ReSSe (P63mc)

ReSSe was built from WSSe (P63mc; itself made from WS2 by substitution) by replacing W by Re.

Method
Structure relaxed by PBE+D3(BJ) in our DFT code.

Computing times, on virtual CPUs of a shared Intel Xeon (Granite Rapids) server
Method | k-points | One run
PBE+D3(BJ) (our DFT code) | 13×13×3 | 58 s on 1 CPU
MS2 (GPAW) | 13×13×3 | not given
HSE06 (our DFT code) | 8×8×2 | 1.8 min on 2 CPUs
One run is the wall time to compute the 6-atom cell from scratch, at fixed geometry with those k-points, plus any analysis of its bands, orbitals and charges, which differs between methods.

A machine-learned potential finds that this structure, once disturbed, distorts and gains at least 64 meV per atom. The density of states is a broadened average over interpolated bands, and can be 20% or more from the value at the Fermi level itself. The formation energy's elemental references include the S8 molecule.

Structure
The crystal is hexagonal (P63mc). Its primitive cell in POSCAR format:
ReSSe
1.0
3.1351 0 0
-1.5675 2.7151 0
0 0 12.5959
S Se Re
2 2 2
Direct
0.3333 0.6667 0.8789
0.6667 0.3333 0.3789
0.3333 0.6667 0.6127
0.6667 0.3333 0.1127
0.3333 0.6667 0.2584
0.6667 0.3333 0.7584

Properties
Property | PBE+D3(BJ)
Formation energy (eV/atom) | −0.264
Volume per atom (Å³) | 17.87
Bulk modulus (GPa) | 56
Density of states at E_F (states/eV per atom) | 0.76
Shear modulus (GPa) | 34
Highest phonon at Γ (cm⁻¹) | 359

It has no band gap in PBE+D3(BJ), and the states at the Fermi level are mainly Re d.

Stability
At 0 K, PBE+D3(BJ) finds no imaginary vibration at the zone centre.